Crystal record: AgMnAsS3 (Cc)

This crystal was built from AgHgAsS3 (Cc) by replacing Hg by Mn.

The geometry is from PBE (VASP, 500 eV cutoff) under symmetry constraints. Values from the machine-learned potential MACE-MPA-0 follow a separate relaxation.

Computing times, on virtual CPUs of a shared server
Method | k-points | One run
PBE (VASP) | 6×6×5 | 3.3 min on 12 CPUs
MACE-MPA-0 | n/a | under 1 s on 1 CPU
One run is the wall time to compute the 12-atom cell from scratch, at fixed geometry with those k-points, plus any analysis of its bands, orbitals and charges, which differs between methods.

In a related crystal, the harmonic-mean hole mass still moved on a denser k-mesh. The formation energy's elemental references include antiferromagnetic fcc Mn and the S8 molecule. Bulk AgMnAsS3 was computed with parallel spins. At its relaxed geometry under PBE, one antiparallel start ends about 80 meV per magnetic atom lower, so the moment, gap and stability given are not the ground state's.

The crystal is monoclinic (Cc). Its primitive cell in POSCAR format:
AgMnAsS3
1.0
1.3163 -3.065 -5.6263
1.3163 -3.065 5.6263
-7.7432 0.0261 0
S As Ag Mn
6 2 2 2
Direct
0.017 0.7705 0.9353
0.7705 0.017 0.4353
0.1645 0.7051 0.4711
0.4717 0.3979 0.3976
0.3979 0.4717 0.8976
0.7051 0.1645 0.9711
0.6501 0.386 0.7792
0.386 0.6501 0.2792
0.973 0.0659 0.7829
0.0659 0.973 0.2829
0.3198 0.7598 0.8016
0.7598 0.3198 0.3016

Property | PBE | MACE-MPA-0
Band gap (eV) | 0.84 | n/a
Formation energy (eV/atom) | −0.257 | −0.268
Spin moment per atom (μB) | 0.83 | n/a
Volume per atom (Å³) | 22.22 | 22.31
Bulk modulus (GPa) | n/a | 36
Harmonic-mean hole mass (m_e) | 0.75 | n/a

In PBE the valence edge is mainly S p and Mn d; the conduction edge is mainly Mn d.

At 0 K, MACE-MPA-0 finds no imaginary vibration in a supercell of 48 atoms.